Ni3In4 (I4/mmm)

Ni3In4 was modelled from Ag3In4 (Fmmm; itself made from In by substitution) by replacing Ag by Ni.

How was it computed?
LDA: plane-wave DFT (VASP), gave the structure
PET-OMat-S: machine-learned potential, relaxed for itself

Computing times, on virtual CPUs of a shared server
Method | k-points | One run
LDA (VASP) | 12×12×12 | 3 min on 2 CPUs
PET-OMat-S | n/a | under 1 s on 1 CPU
One run is the wall time to compute the 7-atom cell from scratch, at fixed geometry with those k-points, plus any analysis of its bands, orbitals and charges, which differs between methods.

The cell's proportions changed by 22% as it relaxed. A machine-learned potential finds that this structure, once disturbed, distorts and gains at least 64 meV per atom. The density of states is a broadened average over interpolated bands, and can be 20% or more from the value at the Fermi level itself. The properties listed below are for a state with no moment on Ni.

Where are the atoms?
{"space_group": "I4/mmm (No. 139)", "abc_angstrom": [3.052, 3.052, 23.756], "angles": [90, 90, 90], "sites": [["Ni", "4e", 0, 0, 0.3699], ["Ni", "2b", 0, 0, 0.5], ["In", "4e", 0, 0, 0.197], ["In", "4e", 0, 0, 0.0651]]}

What does the calculation predict?
Property | LDA | PET-OMat-S
Formation energy (eV/atom) | −0.091 | −0.029
Volume per atom (Å³) | 15.81 | 17.09
Density of states at E_F (states/eV per atom) | 0.47 | n/a

It has no band gap in LDA.

What is known of its stability?
At 0 K, PET-OMat-S finds a vibration that is very soft or unstable.